Relaxed structures: Zr3Ti3Te4

A uniaxial stress strained Zr3Ti3Te4 along [100]. Positive strain is tensile. Indices refer to the conventional cell of the ordered crystal (Amm2). On the tetragonal axes of the simpler crystal in which Zr and Ti aren't told apart, [100] is of the type <110>. The atoms and the rest of the lattice relaxed, so that the only stress is the imposed one.

Zr3Ti3Te4 (Amm2), relaxed in LDA (CP2K):
{"group": "Amm2", "cell": {"a": 5.034, "b": 5.034, "c": 17.846}, "sites": [["Te", "2a", 0, 0, 0.1668], ["Te", "2a", 0, 0, 0.8353], ["Te", "2b", 0.5, 0, 0.3351], ["Te", "2b", 0.5, 0, 0.6668], ["Ti", "2a", 0, 0, 0.4053], ["Ti", "2b", 0.5, 0, 0.093], ["Ti", "2b", 0.5, 0, 0.9057], ["Zr", "2a", 0, 0, 0.5943], ["Zr", "2a", 0, 0, 0.9988], ["Zr", "2b", 0.5, 0, 0.4988]]}

Zr3Ti3Te4 (Amm2), -1% uniaxial strain along [100], relaxed in r2SCAN+D3(BJ) (our DFT code):
{"group": "Amm2", "cell": {"a": 5.055, "b": 5.113, "c": 18.161}, "sites": [["Te", "2a", 0, 0, 0.1653], ["Te", "2a", 0, 0, 0.8366], ["Te", "2b", 0.5, 0, 0.3364], ["Te", "2b", 0.5, 0, 0.6658], ["Ti", "2a", 0, 0, 0.4044], ["Ti", "2b", 0.5, 0, 0.0939], ["Ti", "2b", 0.5, 0, 0.9047], ["Zr", "2a", 0, 0, 0.5953], ["Zr", "2a", 0, 0, 0.9988], ["Zr", "2b", 0.5, 0, 0.4988]]}

Zr3Ti3Te4 (Amm2), -1% uniaxial strain along [100], relaxed in rVV10 (our DFT code):
{"group": "Amm2", "cell": {"a": 5.106, "b": 5.168, "c": 18.515}, "sites": [["Te", "2a", 0, 0, 0.1648], ["Te", "2a", 0, 0, 0.8371], ["Te", "2b", 0.5, 0, 0.3368], ["Te", "2b", 0.5, 0, 0.6654], ["Ti", "2a", 0, 0, 0.4066], ["Ti", "2b", 0.5, 0, 0.0915], ["Ti", "2b", 0.5, 0, 0.907], ["Zr", "2a", 0, 0, 0.5934], ["Zr", "2a", 0, 0, 0.9987], ["Zr", "2b", 0.5, 0, 0.4986]]}

Zr3Ti3Te4 (Amm2), -1% uniaxial strain along [100], relaxed in HSE06+D3(BJ) (our DFT code):
{"group": "Amm2", "cell": {"a": 4.961, "b": 5.014, "c": 17.187}, "sites": [["Te", "2a", 0, 0, 0.173], ["Te", "2a", 0, 0, 0.8293], ["Te", "2b", 0.5, 0, 0.329], ["Te", "2b", 0.5, 0, 0.6735], ["Ti", "2a", 0, 0, 0.3991], ["Ti", "2b", 0.5, 0, 0.0993], ["Ti", "2b", 0.5, 0, 0.8993], ["Zr", "2a", 0, 0, 0.6002], ["Zr", "2a", 0, 0, 0.9988], ["Zr", "2b", 0.5, 0, 0.4986]]}

Zr3Ti3Te4 (Amm2), -1% uniaxial strain along [100], relaxed in LDA (CP2K):
{"group": "Amm2", "cell": {"a": 4.984, "b": 5.044, "c": 17.886}, "sites": [["Te", "2a", 0, 0, 0.1666], ["Te", "2a", 0, 0, 0.8353], ["Te", "2b", 0.5, 0, 0.3351], ["Te", "2b", 0.5, 0, 0.6672], ["Ti", "2a", 0, 0, 0.4055], ["Ti", "2b", 0.5, 0, 0.0929], ["Ti", "2b", 0.5, 0, 0.9059], ["Zr", "2a", 0, 0, 0.5941], ["Zr", "2a", 0, 0, 0.9988], ["Zr", "2b", 0.5, 0, 0.4987]]}

Zr3Ti3Te4 (Amm2), +1% uniaxial strain along [100], relaxed in r2SCAN+D3(BJ) (our DFT code):
{"group": "Amm2", "cell": {"a": 5.157, "b": 5.097, "c": 18.093}, "sites": [["Te", "2a", 0, 0, 0.1633], ["Te", "2a", 0, 0, 0.8344], ["Te", "2b", 0.5, 0, 0.3349], ["Te", "2b", 0.5, 0, 0.6635], ["Ti", "2a", 0, 0, 0.5957], ["Ti", "2b", 0.5, 0, 0.0955], ["Ti", "2b", 0.5, 0, 0.906], ["Zr", "2a", 0, 0, 0.0011], ["Zr", "2a", 0, 0, 0.4044], ["Zr", "2b", 0.5, 0, 0.5012]]}

Zr3Ti3Te4 (Amm2), +1% uniaxial strain along [100], relaxed in rVV10 (our DFT code):
{"group": "Amm2", "cell": {"a": 5.209, "b": 5.148, "c": 18.438}, "sites": [["Te", "2a", 0, 0, 0.1629], ["Te", "2a", 0, 0, 0.8348], ["Te", "2b", 0.5, 0, 0.3354], ["Te", "2b", 0.5, 0, 0.6631], ["Ti", "2a", 0, 0, 0.5936], ["Ti", "2b", 0.5, 0, 0.0931], ["Ti", "2b", 0.5, 0, 0.9084], ["Zr", "2a", 0, 0, 0.0012], ["Zr", "2a", 0, 0, 0.4062], ["Zr", "2b", 0.5, 0, 0.5013]]}

Zr3Ti3Te4 (Amm2), +1% uniaxial strain along [100], relaxed in HSE06+D3(BJ) (our DFT code):
{"group": "Amm2", "cell": {"a": 5.061, "b": 5.008, "c": 17.105}, "sites": [["Te", "2a", 0, 0, 0.1733], ["Te", "2a", 0, 0, 0.8294], ["Te", "2b", 0.5, 0, 0.3291], ["Te", "2b", 0.5, 0, 0.6727], ["Ti", "2a", 0, 0, 0.3989], ["Ti", "2b", 0.5, 0, 0.0993], ["Ti", "2b", 0.5, 0, 0.8992], ["Zr", "2a", 0, 0, 0.6006], ["Zr", "2a", 0, 0, 0.9988], ["Zr", "2b", 0.5, 0, 0.4987]]}

Zr3Ti3Te4 (Amm2), +1% uniaxial strain along [100], relaxed in LDA (CP2K):
{"group": "Amm2", "cell": {"a": 5.084, "b": 5.024, "c": 17.807}, "sites": [["Te", "2a", 0, 0, 0.1646], ["Te", "2a", 0, 0, 0.8329], ["Te", "2b", 0.5, 0, 0.3336], ["Te", "2b", 0.5, 0, 0.6649], ["Ti", "2a", 0, 0, 0.5947], ["Ti", "2b", 0.5, 0, 0.0943], ["Ti", "2b", 0.5, 0, 0.907], ["Zr", "2a", 0, 0, 0.0011], ["Zr", "2a", 0, 0, 0.4055], ["Zr", "2b", 0.5, 0, 0.5012]]}

Zr3Ti3Te4 (Amm2), +2% uniaxial strain along [100], relaxed in r2SCAN+D3(BJ) (our DFT code):
{"group": "Amm2", "cell": {"a": 5.208, "b": 5.09, "c": 18.067}, "sites": [["Te", "2a", 0, 0, 0.1632], ["Te", "2a", 0, 0, 0.8343], ["Te", "2b", 0.5, 0, 0.3353], ["Te", "2b", 0.5, 0, 0.6635], ["Ti", "2a", 0, 0, 0.5958], ["Ti", "2b", 0.5, 0, 0.0956], ["Ti", "2b", 0.5, 0, 0.906], ["Zr", "2a", 0, 0, 0.001], ["Zr", "2a", 0, 0, 0.4042], ["Zr", "2b", 0.5, 0, 0.5012]]}

Zr3Ti3Te4 (Amm2), +2% uniaxial strain along [100], relaxed in rVV10 (our DFT code):
{"group": "Amm2", "cell": {"a": 5.261, "b": 5.139, "c": 18.404}, "sites": [["Te", "2a", 0, 0, 0.1628], ["Te", "2a", 0, 0, 0.8346], ["Te", "2b", 0.5, 0, 0.3357], ["Te", "2b", 0.5, 0, 0.6631], ["Ti", "2a", 0, 0, 0.5936], ["Ti", "2b", 0.5, 0, 0.0931], ["Ti", "2b", 0.5, 0, 0.9085], ["Zr", "2a", 0, 0, 0.0012], ["Zr", "2a", 0, 0, 0.4061], ["Zr", "2b", 0.5, 0, 0.5013]]}

Zr3Ti3Te4 (Amm2), +2% uniaxial strain along [100], relaxed in HSE06+D3(BJ) (our DFT code):
{"group": "Amm2", "cell": {"a": 5.111, "b": 5.004, "c": 17.073}, "sites": [["Te", "2a", 0, 0, 0.1705], ["Te", "2a", 0, 0, 0.8266], ["Te", "2b", 0.5, 0, 0.3276], ["Te", "2b", 0.5, 0, 0.6709], ["Ti", "2a", 0, 0, 0.6011], ["Ti", "2b", 0.5, 0, 0.1009], ["Ti", "2b", 0.5, 0, 0.9007], ["Zr", "2a", 0, 0, 0.0011], ["Zr", "2a", 0, 0, 0.3993], ["Zr", "2b", 0.5, 0, 0.5013]]}

Zr3Ti3Te4 (Amm2), +2% uniaxial strain along [100], relaxed in LDA (CP2K):
{"group": "Amm2", "cell": {"a": 5.135, "b": 5.015, "c": 17.773}, "sites": [["Te", "2a", 0, 0, 0.1673], ["Te", "2a", 0, 0, 0.8354], ["Te", "2b", 0.5, 0, 0.3351], ["Te", "2b", 0.5, 0, 0.6661], ["Ti", "2a", 0, 0, 0.4052], ["Ti", "2b", 0.5, 0, 0.093], ["Ti", "2b", 0.5, 0, 0.9057], ["Zr", "2a", 0, 0, 0.5946], ["Zr", "2a", 0, 0, 0.9989], ["Zr", "2b", 0.5, 0, 0.4988]]}

Zr3Ti3Te4 (Amm2), +2% uniaxial strain along [100], other dimensions held, relaxed in r2SCAN+D3(BJ) (our DFT code):
{"group": "Amm2", "cell": {"a": 5.208, "b": 5.106, "c": 18.125}, "sites": [["Te", "2a", 0, 0, 0.1627], ["Te", "2a", 0, 0, 0.8349], ["Te", "2b", 0.5, 0, 0.3358], ["Te", "2b", 0.5, 0, 0.6629], ["Ti", "2a", 0, 0, 0.5955], ["Ti", "2b", 0.5, 0, 0.0953], ["Ti", "2b", 0.5, 0, 0.9063], ["Zr", "2a", 0, 0, 0.001], ["Zr", "2a", 0, 0, 0.4045], ["Zr", "2b", 0.5, 0, 0.5011]]}

Zr3Ti3Te4 (Amm2), +2% uniaxial strain along [100], other dimensions held, relaxed in rVV10 (our DFT code):
{"group": "Amm2", "cell": {"a": 5.261, "b": 5.158, "c": 18.474}, "sites": [["Te", "2a", 0, 0, 0.1647], ["Te", "2a", 0, 0, 0.8378], ["Te", "2b", 0.5, 0, 0.3375], ["Te", "2b", 0.5, 0, 0.6638], ["Ti", "2a", 0, 0, 0.4067], ["Ti", "2b", 0.5, 0, 0.0913], ["Ti", "2b", 0.5, 0, 0.9072], ["Zr", "2a", 0, 0, 0.5936], ["Zr", "2a", 0, 0, 0.9988], ["Zr", "2b", 0.5, 0, 0.4987]]}

Zr3Ti3Te4 (Amm2), +2% uniaxial strain along [100], other dimensions held, relaxed in HSE06+D3(BJ) (our DFT code):
{"group": "Amm2", "cell": {"a": 5.111, "b": 5.011, "c": 17.141}, "sites": [["Te", "2a", 0, 0, 0.1728], ["Te", "2a", 0, 0, 0.8299], ["Te", "2b", 0.5, 0, 0.3296], ["Te", "2b", 0.5, 0, 0.6719], ["Ti", "2a", 0, 0, 0.3993], ["Ti", "2b", 0.5, 0, 0.099], ["Ti", "2b", 0.5, 0, 0.8995], ["Zr", "2a", 0, 0, 0.6004], ["Zr", "2a", 0, 0, 0.9988], ["Zr", "2b", 0.5, 0, 0.4987]]}

Zr3Ti3Te4 (Amm2), +2% uniaxial strain along [100], other dimensions held, relaxed in LDA (CP2K):
{"group": "Amm2", "cell": {"a": 5.135, "b": 5.034, "c": 17.844}, "sites": [["Te", "2a", 0, 0, 0.164], ["Te", "2a", 0, 0, 0.8335], ["Te", "2b", 0.5, 0, 0.3345], ["Te", "2b", 0.5, 0, 0.6642], ["Ti", "2a", 0, 0, 0.5944], ["Ti", "2b", 0.5, 0, 0.094], ["Ti", "2b", 0.5, 0, 0.9074], ["Zr", "2a", 0, 0, 0.0011], ["Zr", "2a", 0, 0, 0.4057], ["Zr", "2b", 0.5, 0, 0.5012]]}
